Computed properties of MgCdZnS2O (Cmc21)

MgCdZnS2O was modelled from MgCdZnO3 (Cmc21; itself made from ZnO by substitution) by replacing 66.7% of the O by S in an ordered pattern.

VASP relaxed the cell in PBE, with PBE PAW potentials (O, Mg, S, Zn, Cd), a 520 eV cutoff, Gaussian smearing of 0.02 eV. That geometry also served for the hybrid HSE06@PBE (GPAW). A copy was also relaxed with the machine-learned potential SevenNet-l3i5.

Computing times, on virtual CPUs of a shared server
Method | k-points | One run
PBE (VASP) | 7×4×7 | not given
r2SCAN (GPAW) | 7×4×7 | 24 min on 8 CPUs
HSE06@PBE (GPAW) | 4×3×4 | 15 min on 8 CPUs
SevenNet-l3i5 | n/a | under 1 s on 1 CPU
One run is the wall time to compute the 12-atom cell from scratch, at fixed geometry with those k-points, plus any analysis of its bands, orbitals and charges, which differs between methods.

The formation energy's elemental references include the S8 molecule.

The crystal is orthorhombic (Cmc21). Its primitive cell in extended XYZ format, in Å:
12
Lattice="3.8109 0 0 0 0 5.9169 1.9055 -10.1124 0" pbc="T T T"
O 3.811 -9.082 2.283
O 1.905 -1.031 5.242
S 1.905 -8.326 5.253
S 1.905 -5.927 2.368
S 3.811 -4.185 5.326
S 3.811 -1.786 2.294
Mg 1.905 -8.373 2.694
Mg 3.811 -1.739 5.653
Zn 3.811 -9.325 0.263
Zn 1.905 -0.787 3.221
Cd 1.905 -5.792 5.724
Cd 3.811 -4.32 2.765

Property | Method and value
Band gap (eV) | PBE gives 1.14, HSE06@PBE gives 2.06
Formation energy (eV/atom) | PBE gives −1.181, SevenNet-l3i5 gives −1.161
Volume per atom (Å³) | PBE gives 19.00, SevenNet-l3i5 gives 19.08
Bulk modulus (GPa) | SevenNet-l3i5 gives 64
Harmonic-mean electron mass (m_e) | PBE gives 0.188
Harmonic-mean hole mass (m_e) | PBE gives 0.63

In PBE the gap is direct; the valence edge is mainly S p.

At 0 K, SevenNet-l3i5 finds no imaginary vibration in a supercell of 48 atoms. Its PBE energy of mixing from MgCdZnO3 and MgCdZnS3 in the Cmc21 structure is +9 meV/atom.